Crystal record: InGa3As2Sb2 (P3m1)

InGa3As2Sb2 was built from Ga2AsSb (P3m1; itself made from GaAs by substitution) by replacing 25% of the Ga by In in an ordered pattern. Its cell repeats the parent's along one axis only, so it is a superlattice, whose gap and energy can be far from those of a well-mixed alloy.

The geometry is from PBE (VASP, 450 eV cutoff) under symmetry constraints. Values from the machine-learned potential PET-MAD-S 1.6 follow a separate relaxation.

Computing times, on virtual CPUs of a shared server
Method | k-points | One run
PBE (VASP) | 10×10×3 | 3.6 min on 1 CPU
PET-MAD-S 1.6 | n/a | under 1 s on 1 CPU
One run is the wall time to compute the 8-atom cell from scratch, at fixed geometry with those k-points, plus any analysis of its bands, orbitals and charges, which differs between methods.

The crystal is trigonal (P3m1). Its primitive cell in extended XYZ format, in Å:
8
Lattice="-2.1458 3.7165 0 -2.1458 -3.7165 0 0 0 14.2492" pbc="T T T"
In -2.146 -1.239 7.274
Ga -2.146 -1.239 0.097
Ga -2.146 1.239 3.351
Ga -2.146 1.239 10.691
As -2.146 -1.239 2.608
As -2.146 -1.239 9.943
Sb -2.146 1.239 6.046
Sb -2.146 1.239 13.396

In has 1 As at 2.67 and 3 Sb at 2.77 Å.

Property | PBE | PET-MAD-S 1.6
Formation energy (eV/atom) | −0.159 | −0.253
Volume per atom (Å³) | 28.41 | 27.28
Bulk modulus (GPa) | n/a | 52

It has no band gap in PBE.

At 0 K, PET-MAD-S 1.6 finds no imaginary vibration in a supercell of 32 atoms.